Relaxed structures: Pt3Pd2

Films of Pt3Pd2 with (110) faces were cut to different thicknesses. Each has the bulk's composition, and bare surfaces. Indices refer to the conventional cell of the ordered crystal (I4/mmm). On the cubic axes of the simpler crystal in which Pd and Pt aren't told apart, (110) is of the type {100}. The in-plane lattice was held at the bulk's, and all atoms relaxed.

Pt3Pd2 (I4/mmm), relaxed in r2SCAN:
{"group": "I4/mmm", "cell": {"a": 2.773, "c": 19.642}, "sites": [["Pd", "4e", 0, 0, 0.4001], ["Pt", "2a", 0, 0, 0], ["Pt", "4e", 0, 0, 0.1997]]}

Pt3Pd2 (I4/mmm), relaxed in PBEsol:
{"group": "I4/mmm", "cell": {"a": 2.758, "c": 19.46}, "sites": [["Pd", "4e", 0, 0, 0.4002], ["Pt", "2a", 0, 0, 0], ["Pt", "4e", 0, 0, 0.1996]]}

Pt3Pd2 (I4/mmm), relaxed in r2SCAN+SOC:
{"group": "I4/mmm", "cell": {"a": 2.772, "c": 19.675}, "sites": [["Pd", "4e", 0, 0, 0.4002], ["Pt", "2a", 0, 0, 0], ["Pt", "4e", 0, 0, 0.1998]]}

The (110) surface of Pt3Pd2 (I4/mmm), 3.9 Å film, relaxed in r2SCAN:
10
Lattice="3.922 0 0 -1.961 9.8212 0 0 0 14.9455" pbc="T T F"
Pd 0 1.988 6.463
Pd 1.961 7.833 6.463
Pt 1.961 0 6.607
Pt 1.961 3.946 6.553
Pt 0 5.876 6.553
Pt 0 0 8.339
Pt 0 3.946 8.393
Pt 1.961 5.876 8.393
Pd 1.961 1.988 8.482
Pd 0 7.833 8.482

The (110) surface of Pt3Pd2 (I4/mmm), 3.9 Å film, relaxed in PBEsol:
10
Lattice="3.9003 0 0 -1.9501 9.7307 0 0 0 14.9455" pbc="T T F"
Pd 0 1.962 6.482
Pd 1.95 7.769 6.482
Pt 1.95 0 6.602
Pt 1.95 3.905 6.555
Pt 0 5.825 6.555
Pt 0 0 8.343
Pt 0 3.905 8.39
Pt 1.95 5.825 8.39
Pd 1.95 1.962 8.463
Pd 0 7.769 8.463

The (110) surface of Pt3Pd2 (I4/mmm), 3.9 Å film, relaxed in r2SCAN+SOC:
10
Lattice="3.9201 0 0 -1.9601 9.8374 0 0 0 14.9455" pbc="T T F"
Pd 0 1.992 6.473
Pd 1.96 7.846 6.473
Pt 1.96 0 6.609
Pt 1.96 3.953 6.554
Pt 0 5.884 6.554
Pt 0 0 8.337
Pt 0 3.953 8.392
Pt 1.96 5.884 8.392
Pd 1.96 1.992 8.473
Pd 0 7.846 8.473

The (110) surface of Pt3Pd2 (I4/mmm), 5.8 Å film, relaxed in r2SCAN:
15
Lattice="3.922 0 0 -1.961 9.8212 0 0 0 16.891" pbc="T T F"
Pd 0 1.972 6.427
Pd 1.961 7.85 6.427
Pt 1.961 0 6.604
Pt 1.961 3.954 6.588
Pt 0 5.867 6.588
Pt 0 0 8.446
Pd 1.961 1.96 8.446
Pt 0 3.868 8.446
Pt 1.961 5.954 8.446
Pd 0 7.862 8.446
Pt 1.961 0 10.287
Pt 1.961 3.954 10.303
Pt 0 5.867 10.303
Pd 0 1.972 10.464
Pd 1.961 7.85 10.464

The (110) surface of Pt3Pd2 (I4/mmm), 5.8 Å film, relaxed in PBEsol:
15
Lattice="3.9003 0 0 -1.9501 9.7307 0 0 0 16.891" pbc="T T F"
Pd 0 1.948 6.459
Pd 1.95 7.783 6.459
Pt 1.95 0 6.61
Pt 1.95 3.915 6.591
Pt 0 5.816 6.591
Pt 0 0 8.446
Pd 1.95 1.943 8.446
Pt 0 3.839 8.446
Pt 1.95 5.892 8.446
Pd 0 7.788 8.446
Pt 1.95 0 10.281
Pt 1.95 3.915 10.3
Pt 0 5.816 10.3
Pd 0 1.948 10.432
Pd 1.95 7.783 10.432

The (110) surface of Pt3Pd2 (I4/mmm), 5.8 Å film, relaxed in r2SCAN+SOC:
15
Lattice="3.9201 0 0 -1.9601 9.8374 0 0 0 16.891" pbc="T T F"
Pd 0 1.975 6.439
Pd 1.96 7.863 6.439
Pt 1.96 0 6.605
Pt 1.96 3.963 6.585
Pt 0 5.875 6.585
Pt 0 0 8.446
Pd 1.96 1.962 8.446
Pt 0 3.879 8.446
Pt 1.96 5.958 8.446
Pd 0 7.875 8.446
Pt 1.96 0 10.286
Pt 1.96 3.963 10.306
Pt 0 5.875 10.306
Pd 0 1.975 10.452
Pd 1.96 7.863 10.452

The (110) surface of Pt3Pd2 (I4/mmm), 7.8 Å film, relaxed in r2SCAN:
20
Lattice="3.922 0 0 -1.961 9.8212 0 0 0 18.8365" pbc="T T F"
Pd 0 1.991 6.443
Pd 1.961 7.83 6.443
Pt 1.961 0 6.597
Pt 1.961 3.963 6.584
Pt 0 5.859 6.584
Pt 0 0 8.449
Pd 1.961 1.953 8.429
Pd 0 7.868 8.429
Pt 0 3.89 8.472
Pt 1.961 5.931 8.472
Pt 1.961 0 10.387
Pd 0 1.953 10.407
Pt 1.961 3.89 10.365
Pt 0 5.931 10.365
Pd 1.961 7.868 10.407
Pt 0 0 12.239
Pt 0 3.963 12.252
Pt 1.961 5.859 12.252
Pd 1.961 1.991 12.394
Pd 0 7.83 12.394

The (110) surface of Pt3Pd2 (I4/mmm), 7.8 Å film, relaxed in PBEsol:
20
Lattice="3.9003 0 0 -1.9501 9.7307 0 0 0 18.8365" pbc="T T F"
Pd 0 1.963 6.476
Pd 1.95 7.768 6.476
Pt 1.95 0 6.602
Pt 1.95 3.918 6.591
Pt 0 5.813 6.591
Pd 1.95 1.935 8.438
Pd 0 7.795 8.438
Pt 0 0 8.451
Pt 0 3.859 8.47
Pt 1.95 5.871 8.47
Pt 1.95 0 10.386
Pd 0 1.935 10.399
Pt 1.95 3.859 10.367
Pt 0 5.871 10.367
Pd 1.95 7.795 10.399
Pt 0 0 12.235
Pt 0 3.918 12.246
Pt 1.95 5.813 12.246
Pd 1.95 1.963 12.36
Pd 0 7.768 12.36

The (110) surface of Pt3Pd2 (I4/mmm), 7.8 Å film, relaxed in r2SCAN+SOC:
20
Lattice="3.9201 0 0 -1.9601 9.8374 0 0 0 18.8365" pbc="T T F"
Pd 0 1.987 6.445
Pd 1.96 7.85 6.445
Pt 1.96 0 6.597
Pt 1.96 3.971 6.579
Pt 0 5.867 6.579
Pt 0 0 8.447
Pd 1.96 1.958 8.429
Pd 0 7.879 8.429
Pt 0 3.902 8.464
Pt 1.96 5.936 8.464
Pt 1.96 0 10.39
Pd 0 1.958 10.408
Pt 1.96 3.902 10.372
Pt 0 5.936 10.372
Pd 1.96 7.879 10.408
Pt 0 0 12.24
Pt 0 3.971 12.257
Pt 1.96 5.867 12.257
Pd 1.96 1.987 12.392
Pd 0 7.85 12.392
